Relaxed structures: CaCu2O3

The amount of Sc in CaCu2O3 was varied, by putting it in place of one Cu atom in cells of 48, 24 and 12 atoms. In each cell the atoms and the lattice relaxed.

CaCu2O3 (Pmmn), relaxed in AM05 (VASP):
{"group": "Pmmn", "origin": 2, "cell": {"a": 4.055, "b": 10.098, "c": 3.589}, "sites": [["Ca", "2a", 0.25, 0.25, 0.886], ["Cu", "4e", 0.25, 0.5859, 0.6236], ["O", "2b", 0.25, 0.75, 0.8548], ["O", "4e", 0.25, 0.0842, 0.4113]]}

CaCu2O3 (Pmmn), relaxed in OFR2 (VASP):
{"group": "Pmmn", "origin": 2, "cell": {"a": 4.062, "b": 10.093, "c": 3.534}, "sites": [["Ca", "2a", 0.25, 0.25, 0.8781], ["Cu", "4e", 0.25, 0.5853, 0.6265], ["O", "2b", 0.25, 0.75, 0.8582], ["O", "4e", 0.25, 0.0838, 0.4029]]}

CaCu2O3 (Pmmn), relaxed in LDA (CP2K):
{"group": "Pmmn", "origin": 2, "cell": {"a": 4.033, "b": 9.935, "c": 3.525}, "sites": [["Ca", "2a", 0.25, 0.25, 0.8689], ["Cu", "4e", 0.25, 0.5852, 0.633], ["O", "2b", 0.25, 0.75, 0.8721], ["O", "4e", 0.25, 0.0836, 0.3963]]}

Sc substituting for Cu in CaCu2O3 (Pmmn), 6.25% Sc, relaxed in r2SCAN (our DFT code):
48
Lattice="-8.1831 0 0 4.0915 -0.1356 7.0088 0 10.1723 -0.1872" pbc="T T T"
O 0 5.036 0.312
Ca 0 9.919 0.279
Ca -4.092 10.115 0.257
O -4.092 5.046 0.464
Sc 0 3.061 0.74
Cu -4.092 3.309 1.182
Cu 0 6.691 1.19
O -6.179 3.266 1.297
O -2.004 3.266 1.297
O -6.06 6.736 1.322
Cu -4.092 6.726 1.253
O -2.123 6.736 1.322
O 0 8.376 2.017
O -4.092 8.463 1.988
O 0 1.509 2.061
O -4.092 1.621 2.124
Cu -6.12 8.437 2.117
Cu -2.063 8.437 2.117
Cu -6.133 1.593 2.189
Cu -2.05 1.593 2.189
Ca -6.133 4.978 2.942
Ca -2.05 4.978 2.942
O -6.113 -0.048 3.076
O -2.07 -0.048 3.076
O -4.092 4.996 3.835
Ca 0 -0.051 3.933
O 0 4.965 3.875
Ca -4.092 0.049 4.008
Cu -4.092 6.688 4.609
Cu 0 6.689 4.601
O -2.045 6.717 4.718
O 2.045 6.717 4.718
Cu 0 3.325 4.767
Cu -4.092 3.401 4.795
O -2.052 3.334 4.895
O 2.052 3.334 4.895
O -4.092 8.407 5.368
O 0 8.398 5.397
Cu -2.038 8.445 5.464
Cu 2.038 8.445 5.464
O 0 1.627 5.603
Cu -1.991 1.65 5.767
Cu 1.991 1.65 5.767
O -4.092 1.843 5.939
O -2.065 -0.069 6.511
O 2.065 -0.069 6.511
Ca -1.991 5.126 6.451
Ca 1.991 5.126 6.451

Sc substituting for Cu in CaCu2O3 (Pmmn), 6.25% Sc, relaxed in PBEsol (our DFT code):
48
Lattice="-8.1663 0 0 4.0831 -0.1281 7.0477 0 10.0543 -0.1796" pbc="T T T"
O 0 4.977 0.303
Ca 0 9.762 0.29
Ca -4.083 9.985 0.27
O -4.083 4.99 0.419
Sc 0 3.012 0.73
Cu -4.083 3.281 1.173
Cu 0 6.599 1.211
O -6.168 3.231 1.306
O -1.999 3.231 1.306
Cu -4.083 6.636 1.266
O -6.053 6.653 1.345
O -2.113 6.653 1.345
O 0 1.466 2.049
O -4.083 8.36 2.014
O -4.083 1.606 2.115
O 0 8.267 2.052
Cu -6.127 1.564 2.187
Cu -2.04 1.564 2.187
Cu -6.107 8.34 2.159
Cu -2.059 8.34 2.159
Ca -6.123 4.909 2.964
Ca -2.043 4.909 2.964
O -6.096 -0.042 3.123
O -2.071 -0.042 3.123
O -4.083 4.941 3.834
O 0 4.906 3.875
Ca 0 -0.036 3.95
Ca -4.083 0.081 4.035
Cu -4.083 6.619 4.616
Cu 0 6.613 4.617
O -2.034 6.651 4.738
O 2.034 6.651 4.738
Cu 0 3.3 4.807
Cu -4.083 3.385 4.842
O -2.063 3.311 4.945
O 2.063 3.311 4.945
O -4.083 8.323 5.391
O 0 8.311 5.426
Cu -2.033 8.367 5.497
Cu 2.033 8.367 5.497
O 0 1.61 5.635
Cu -1.987 1.636 5.818
Cu 1.987 1.636 5.818
O -4.083 1.823 5.966
Ca -1.994 5.096 6.489
Ca 1.994 5.096 6.489
O -2.062 -0.063 6.582
O 2.062 -0.063 6.582

Sc substituting for Cu in CaCu2O3 (Pmmn), 6.25% Sc, relaxed in HSE06 (our DFT code) (doubtful: it relaxed to a cell whose proportions differ from the given one's by over 8%):
48
Lattice="-8.5699 0 0 4.285 -0.0787 7.1475 0 9.8454 -0.1147" pbc="T T T"
O 0 4.954 0.135
Ca 0 9.617 0.237
Ca -4.285 -0.004 0.308
O -4.285 4.905 0.495
Sc 0 3.03 0.783
Cu 0 6.517 1.138
Cu -4.285 3.236 1.327
Cu -4.285 6.487 1.382
O -6.702 3.274 1.464
O -1.868 3.274 1.464
O -6.117 6.5 1.451
O -2.453 6.5 1.451
O 0 1.4 2.05
O 0 8.134 2.018
O -4.285 1.565 2.125
O -4.285 8.221 2.064
Cu -6.472 1.584 2.203
Cu -2.098 1.584 2.203
Cu -6.392 8.186 2.158
Cu -2.178 8.186 2.158
O -6.406 -0.014 3.128
O -2.164 -0.014 3.128
Ca -6.475 4.844 3.187
Ca -2.095 4.844 3.187
Ca 0 9.76 3.765
Ca -4.285 0.06 3.918
O -4.285 4.864 3.932
O 0 4.847 4.039
Cu -4.285 6.467 4.84
Cu 0 6.519 4.816
Cu 0 3.217 4.902
O -2.438 6.498 4.928
O 2.438 6.498 4.928
Cu -4.285 3.355 4.994
O -2.423 3.294 5.063
O 2.423 3.294 5.063
O -4.285 8.201 5.5
O 0 1.538 5.644
Cu -2.14 8.191 5.631
O 0 8.193 5.555
Cu 2.14 8.191 5.631
Cu -2.079 1.628 5.861
Cu 2.079 1.628 5.861
O -4.285 1.813 6.089
O -2.149 -0.049 6.678
O 2.149 -0.049 6.678
Ca -2.058 4.969 6.73
Ca 2.058 4.969 6.73

Sc substituting for Cu in CaCu2O3 (Pmmn), 12.5% Sc, relaxed in r2SCAN (our DFT code):
24
Lattice="-3.9406 0.2702 -3.2971 3.9406 0.2702 -3.2971 0 -11.0623 0.7091" pbc="T T T"
Ca 0 0.427 -6.079
O 0 -5.173 -5.473
Sc 0 -7.231 -5.245
Cu 0 -3.283 -5.094
Cu -1.966 -1.403 -4.56
O 0 -1.438 -4.615
Cu 1.966 -1.403 -4.56
Cu -1.951 -8.818 -3.763
O 0 -8.777 -3.847
Cu 1.951 -8.818 -3.763
Ca -1.978 -5.069 -3.584
Ca 1.978 -5.069 -3.584
O -1.951 -10.67 -3.283
O 1.951 -10.67 -3.283
O 0 -5.341 -2.215
Ca 0 -10.797 -2.054
O -1.935 -3.507 -1.774
Cu 0 -3.499 -1.837
O 1.935 -3.507 -1.774
Cu 0 -7.275 -1.736
O -1.939 -7.392 -1.388
O 1.939 -7.392 -1.388
O 0 -1.647 -1.345
O 0 -9.036 -0.263

Sc substituting for Cu in CaCu2O3 (Pmmn), 12.5% Sc, relaxed in PBEsol (our DFT code) (doubtful: it relaxed to a cell whose proportions differ from the given one's by over 8%):
24
Lattice="-4.0566 0.1827 -3.4331 4.0566 0.1827 -3.4331 0 -10.3336 0.5047" pbc="T T T"
Ca 0 0.173 -6.345
O 0 -4.919 -6.131
Sc 0 -6.884 -5.68
Cu 0 -3.176 -5.446
O 0 -1.454 -4.707
Cu -2.025 -1.401 -4.655
Cu 2.025 -1.401 -4.655
O 0 -8.401 -4.275
Cu -1.985 -8.343 -4.133
Cu 1.985 -8.343 -4.133
Ca -2.023 -4.824 -3.763
Ca 2.023 -4.824 -3.763
O -2.036 -10.053 -3.348
O 2.036 -10.053 -3.348
O 0 -5.072 -2.769
Ca 0 -10.109 -2.396
Cu 0 -3.336 -2.064
Cu 0 -6.779 -1.905
O -1.961 -3.318 -1.942
O 1.961 -3.318 -1.942
O -2.038 -6.902 -1.695
O 2.038 -6.902 -1.695
O 0 -1.584 -1.358
O 0 -8.365 -0.553

Sc substituting for Cu in CaCu2O3 (Pmmn), 25% Sc, relaxed in r2SCAN (our DFT code) (doubtful):
12
Lattice="0 -0.0066 3.4987 4.1247 0 0 0 10.47 0.0164" pbc="T T T"
Ca 0 10.279 0.176
O 0 5.154 0.453
Sc 0 3.289 1.247
Cu 0 6.909 1.201
O 2.062 6.94 1.317
O 2.062 3.558 1.613
O 0 8.681 1.894
Cu 2.062 8.698 1.976
Cu 2.062 1.789 2.394
O 2.062 10.415 2.667
O 0 2.14 3.097
Ca 2.062 5.399 3.073

Sc substituting for Cu in CaCu2O3 (Pmmn), 25% Sc, relaxed in PBEsol (our DFT code):
12
Lattice="0 -0.0021 3.4996 4.1037 0 0 0 10.3985 0.03" pbc="T T T"
Ca 0 10.206 0.18
O 0 5.117 0.457
Cu 0 6.859 1.202
Sc 0 3.261 1.252
O 2.052 6.894 1.323
O 2.052 3.543 1.628
O 0 8.624 1.897
Cu 2.052 8.645 1.986
Cu 2.052 1.786 2.405
O 2.052 10.347 2.694
O 0 2.125 3.102
Ca 2.052 5.371 3.081

Sc substituting for Cu in CaCu2O3 (Pmmn), 25% Sc, relaxed in AM05 (VASP):
12
Lattice="0 -0.0077 3.5216 4.1033 0 0 0 10.4509 0.0134" pbc="T T T"
Ca 0 10.25 0.147
O 0 5.137 0.459
Cu 0 6.889 1.204
Sc 0 3.276 1.251
O 2.052 6.921 1.329
O 2.052 3.559 1.647
O 0 8.669 1.878
Cu 2.052 8.686 1.975
Cu 2.052 1.798 2.44
O 2.052 10.399 2.68
O 0 2.129 3.118
Ca 2.052 5.398 3.096

Sc substituting for Cu in CaCu2O3 (Pmmn), 25% Sc, relaxed in OFR2 (VASP):
12
Lattice="0 -0.0011 3.4924 4.1161 0 0 0 10.4187 0.0328" pbc="T T T"
Ca 0 10.233 0.207
O 0 5.131 0.451
Sc 0 3.268 1.246
Cu 0 6.874 1.205
O 2.058 6.91 1.319
O 2.058 3.552 1.61
O 0 8.638 1.918
Cu 2.058 8.659 1.996
Cu 2.058 1.784 2.374
O 2.058 10.369 2.698
O 0 2.128 3.09
Ca 2.058 5.378 3.071

Sc substituting for Cu in CaCu2O3 (Pmmn), 25% Sc, relaxed in HSE06 (our DFT code):
12
Lattice="0 0.0472 3.5527 4.179 0 0 0 10.3044 0.1775" pbc="T T T"
Ca 0 10.143 0.277
O 0 5.115 0.518
Cu 0 6.815 1.32
Sc 0 3.259 1.357
O 2.089 6.862 1.441
O 2.089 3.55 1.656
O 0 8.567 2.037
Cu 2.089 8.587 2.134
Cu 2.089 1.763 2.387
O 2.089 10.235 2.924
O 0 2.212 3.251
Ca 2.089 5.306 3.256

Sc substituting for Cu in CaCu2O3 (Pmmn), 25% Sc, relaxed in LDA (CP2K):
12
Lattice="0 -0.0408 3.4217 4.0274 0 0 0 10.5257 -0.0861" pbc="T T T"
Ca 0 10.344 0.121
O 0 5.15 0.446
Cu 0 6.929 1.118
Sc 0 3.282 1.163
O 2.014 6.957 1.227
O 2.014 3.556 1.562
O 0 8.715 1.771
Cu 2.014 8.731 1.841
Cu 2.014 1.797 2.353
O 2.014 10.472 2.451
Ca 2.014 5.408 2.919
O 0 2.093 2.956
